Relaxed structures: Cs2TeCl4Br2

Films of Cs2TeCl4Br2 with (100) faces were cut to different thicknesses. Each has the bulk's composition, and bare surfaces. Indices refer to the conventional cell of the ordered crystal (I4/mmm). On the cubic axes of the simpler crystal in which Cl and Br aren't told apart, (100) is of the type {110}. The in-plane lattice was held at the bulk's, and all atoms relaxed.

The (100) surface of Cs2TeCl4Br2 (I4/mmm), 3.8 Å film, relaxed in HSE06:
9
Lattice="7.7756 0 0 0 10.7919 0 0 0 16.6031" pbc="T T F"
Cl 2.043 5.396 6.539
Cl 5.733 5.396 6.539
Br 3.888 2.677 8.302
Cs 0 3.151 8.302
Te 3.888 5.396 8.302
Cs 0 7.641 8.302
Br 3.888 8.115 8.302
Cl 2.043 5.396 10.065
Cl 5.733 5.396 10.065

The (100) surface of Cs2TeCl4Br2 (I4/mmm), 3.8 Å film, relaxed in PBEsol:
9
Lattice="7.5493 0 0 0 10.4423 0 0 0 16.6031" pbc="T T F"
Cl 1.931 5.221 6.535
Cl 5.619 5.221 6.535
Br 3.775 2.504 8.302
Cs 0 3.007 8.302
Te 3.775 5.221 8.302
Cs 0 7.435 8.302
Br 3.775 7.938 8.302
Cl 1.931 5.221 10.068
Cl 5.619 5.221 10.068

The (100) surface of Cs2TeCl4Br2 (I4/mmm), 3.8 Å film, relaxed in r2SCAN:
9
Lattice="7.6558 0 0 0 10.6017 0 0 0 16.6031" pbc="T T F"
Cl 1.979 5.301 6.525
Cl 5.676 5.301 6.525
Br 3.828 2.564 8.302
Cs 0 3.035 8.302
Te 3.828 5.301 8.302
Cs 0 7.567 8.302
Br 3.828 8.038 8.302
Cl 1.979 5.301 10.078
Cl 5.676 5.301 10.078

The (100) surface of Cs2TeCl4Br2 (I4/mmm), 7.5 Å film, relaxed in HSE06:
18
Lattice="7.7756 0 0 0 10.7919 0 0 0 20.3778" pbc="T T F"
Cl 2.036 5.396 6.541
Cl 5.74 5.396 6.541
Br 3.888 2.688 8.181
Te 3.888 5.396 8.199
Br 3.888 8.104 8.181
Cs 0 2.913 8.504
Cs 0 7.879 8.504
Cl 2.106 5.396 10.122
Cl 5.669 5.396 10.122
Cl 1.782 0 10.256
Cl 5.994 0 10.256
Cs 3.888 2.483 11.874
Cs 3.888 8.309 11.874
Te 0 0 12.179
Br 0 2.708 12.197
Br 0 8.084 12.197
Cl 1.852 0 13.837
Cl 5.924 0 13.837

The (100) surface of Cs2TeCl4Br2 (I4/mmm), 7.5 Å film, relaxed in PBEsol:
18
Lattice="7.5493 0 0 0 10.4423 0 0 0 20.3778" pbc="T T F"
Cl 1.888 5.221 6.599
Cl 5.661 5.221 6.599
Br 3.775 2.514 8.238
Te 3.775 5.221 8.244
Br 3.775 7.929 8.238
Cs 0 2.804 8.521
Cs 0 7.638 8.521
Cl 1.758 0 10.207
Cl 5.791 0 10.207
Cl 2.016 5.221 10.171
Cl 5.533 5.221 10.171
Cs 3.775 2.417 11.856
Cs 3.775 8.025 11.856
Te 0 0 12.133
Br 0 2.707 12.14
Br 0 7.735 12.14
Cl 1.887 0 13.778
Cl 5.663 0 13.778

The (100) surface of Cs2TeCl4Br2 (I4/mmm), 7.5 Å film, relaxed in r2SCAN:
18
Lattice="7.6558 0 0 0 10.6017 0 0 0 20.3778" pbc="T T F"
Cl 1.952 5.301 6.543
Cl 5.704 5.301 6.543
Br 3.828 2.577 8.195
Te 3.828 5.301 8.202
Br 3.828 8.025 8.195
Cs 0 2.827 8.49
Cs 0 7.775 8.49
Cl 2.047 5.301 10.139
Cl 5.609 5.301 10.139
Cl 1.781 0 10.239
Cl 5.875 0 10.239
Cs 3.828 2.474 11.887
Cs 3.828 8.128 11.887
Te 0 0 12.176
Br 0 2.724 12.183
Br 0 7.877 12.183
Cl 1.876 0 13.835
Cl 5.78 0 13.835

The (100) surface of Cs2TeCl4Br2 (I4/mmm), 11.3 Å film, relaxed in HSE06:
27
Lattice="7.7756 0 0 0 10.7919 0 0 0 24.1525" pbc="T T F"
Cl 2.038 5.396 6.453
Cl 5.738 5.396 6.453
Te 3.888 5.396 8.13
Br 3.888 2.687 8.175
Br 3.888 8.105 8.175
Cs 0 2.948 8.371
Cs 0 7.844 8.371
Cl 2.087 5.396 10.014
Cl 5.688 5.396 10.014
Cl 1.784 0 10.262
Cl 5.992 0 10.262
Te 0 0 12.076
Br 0 2.707 12.076
Cs 3.888 2.771 12.076
Cs 3.888 8.021 12.076
Br 0 8.085 12.076
Cl 1.784 0 13.89
Cl 5.992 0 13.89
Cl 2.087 5.396 14.138
Cl 5.688 5.396 14.138
Cs 0 2.948 15.781
Cs 0 7.844 15.781
Br 3.888 2.687 15.978
Te 3.888 5.396 16.022
Br 3.888 8.105 15.978
Cl 2.038 5.396 17.7
Cl 5.738 5.396 17.7

The (100) surface of Cs2TeCl4Br2 (I4/mmm), 11.3 Å film, relaxed in PBEsol:
27
Lattice="7.5493 0 0 0 10.4423 0 0 0 24.1525" pbc="T T F"
Cl 1.896 5.221 6.567
Cl 5.654 5.221 6.567
Te 3.775 5.221 8.234
Br 3.775 2.514 8.291
Br 3.775 7.928 8.291
Cs 0 2.826 8.456
Cs 0 7.616 8.456
Cl 1.995 5.221 10.124
Cl 5.555 5.221 10.124
Cl 1.786 0 10.259
Cl 5.763 0 10.259
Te 0 0 12.076
Br 0 2.706 12.076
Cs 3.775 2.659 12.076
Br 0 7.737 12.076
Cs 3.775 7.783 12.076
Cl 1.786 0 13.893
Cl 5.763 0 13.893
Cl 1.995 5.221 14.028
Cl 5.555 5.221 14.028
Cs 0 2.826 15.696
Cs 0 7.616 15.696
Br 3.775 2.514 15.862
Te 3.775 5.221 15.919
Br 3.775 7.928 15.862
Cl 1.896 5.221 17.585
Cl 5.654 5.221 17.585

The (100) surface of Cs2TeCl4Br2 (I4/mmm), 11.3 Å film, relaxed in r2SCAN:
27
Lattice="7.6558 0 0 0 10.6017 0 0 0 24.1525" pbc="T T F"
Cl 1.957 5.301 6.491
Cl 5.699 5.301 6.491
Br 3.828 2.576 8.224
Te 3.828 5.301 8.174
Br 3.828 8.026 8.224
Cs 0 2.854 8.389
Cs 0 7.747 8.389
Cl 2.03 5.301 10.071
Cl 5.626 5.301 10.071
Cl 1.797 0 10.254
Cl 5.858 0 10.254
Te 0 0 12.076
Br 0 2.72 12.076
Cs 3.828 2.706 12.076
Br 0 7.882 12.076
Cs 3.828 7.896 12.076
Cl 1.797 0 13.898
Cl 5.858 0 13.898
Cl 2.03 5.301 14.081
Cl 5.626 5.301 14.081
Cs 0 2.854 15.763
Cs 0 7.747 15.763
Br 3.828 2.576 15.929
Br 3.828 8.026 15.929
Te 3.828 5.301 15.979
Cl 1.957 5.301 17.661
Cl 5.699 5.301 17.661

The (100) surface of Cs2TeCl4Br2 (I4/mmm), 15.1 Å film, relaxed in HSE06:
36
Lattice="7.7756 0 0 0 10.7919 0 0 0 27.9271" pbc="T T F"
Cl 2.039 5.396 6.407
Cl 5.737 5.396 6.407
Br 3.888 2.687 8.116
Te 3.888 5.396 8.081
Br 3.888 8.104 8.116
Cs 0 2.941 8.342
Cs 0 7.851 8.342
Cl 2.089 5.396 9.973
Cl 5.686 5.396 9.973
Cl 1.783 0 10.179
Cl 5.992 0 10.179
Te 0 0 12.01
Cs 3.888 2.73 11.972
Cs 3.888 8.062 11.972
Br 0 2.706 12.057
Br 0 8.086 12.057
Cl 1.801 0 13.791
Cl 5.975 0 13.791
Cl 2.087 5.396 14.136
Cl 5.689 5.396 14.136
Br 3.888 2.69 15.87
Te 3.888 5.396 15.918
Br 3.888 8.102 15.87
Cs 0 2.666 15.956
Cs 0 8.126 15.956
Cl 2.104 5.396 17.748
Cl 5.671 5.396 17.748
Cl 1.799 0 17.955
Cl 5.977 0 17.955
Cs 3.888 2.455 19.585
Cs 3.888 8.337 19.585
Te 0 0 19.847
Br 0 2.708 19.812
Br 0 8.083 19.812
Cl 1.849 0 21.52
Cl 5.926 0 21.52

The (100) surface of Cs2TeCl4Br2 (I4/mmm), 15.1 Å film, relaxed in PBEsol:
36
Lattice="7.5493 0 0 0 10.4423 0 0 0 27.9271" pbc="T T F"
Cl 1.894 5.221 6.573
Cl 5.655 5.221 6.573
Te 3.775 5.221 8.234
Br 3.775 2.514 8.281
Br 3.775 7.928 8.281
Cs 0 2.822 8.474
Cs 0 7.62 8.474
Cl 1.997 5.221 10.132
Cl 5.552 5.221 10.132
Cl 1.782 0 10.236
Cl 5.767 0 10.236
Cs 3.775 2.632 12.037
Cs 3.775 7.81 12.037
Te 0 0 12.068
Br 0 2.704 12.114
Br 0 7.738 12.114
Cl 1.807 0 13.853
Cl 5.743 0 13.853
Cl 1.968 5.221 14.074
Cl 5.581 5.221 14.074
Br 3.775 2.517 15.813
Br 3.775 7.926 15.813
Cs 0 2.589 15.89
Te 3.775 5.221 15.859
Cs 0 7.853 15.89
Cl 1.992 5.221 17.691
Cl 5.557 5.221 17.691
Cl 1.778 0 17.796
Cl 5.772 0 17.796
Cs 3.775 2.399 19.453
Cs 3.775 8.044 19.453
Br 0 2.707 19.646
Br 0 7.735 19.646
Te 0 0 19.693
Cl 1.88 0 21.354
Cl 5.669 0 21.354

The (100) surface of Cs2TeCl4Br2 (I4/mmm), 15.1 Å film, relaxed in r2SCAN:
36
Lattice="7.6558 0 0 0 10.6017 0 0 0 27.9271" pbc="T T F"
Cl 1.957 5.301 6.469
Cl 5.699 5.301 6.469
Te 3.828 5.301 8.145
Br 3.828 2.576 8.186
Br 3.828 8.025 8.186
Cs 0 2.849 8.388
Cs 0 7.752 8.388
Cl 2.032 5.301 10.052
Cl 5.624 5.301 10.052
Cl 1.796 0 10.21
Cl 5.86 0 10.21
Cs 3.828 2.674 12
Cs 3.828 7.928 12
Te 0 0 12.051
Br 0 2.72 12.09
Br 0 7.882 12.09
Cl 1.812 0 13.841
Cl 5.844 0 13.841
Cl 2.016 5.301 14.086
Cl 5.64 5.301 14.086
Br 3.828 2.581 15.837
Br 3.828 8.02 15.837
Cs 0 2.627 15.927
Te 3.828 5.301 15.876
Cs 0 7.974 15.927
Cl 2.032 5.301 17.717
Cl 5.624 5.301 17.717
Cl 1.796 0 17.875
Cl 5.86 0 17.875
Cs 3.828 2.451 19.539
Cs 3.828 8.15 19.539
Br 0 2.725 19.742
Br 0 7.877 19.742
Te 0 0 19.782
Cl 1.871 0 21.458
Cl 5.784 0 21.458
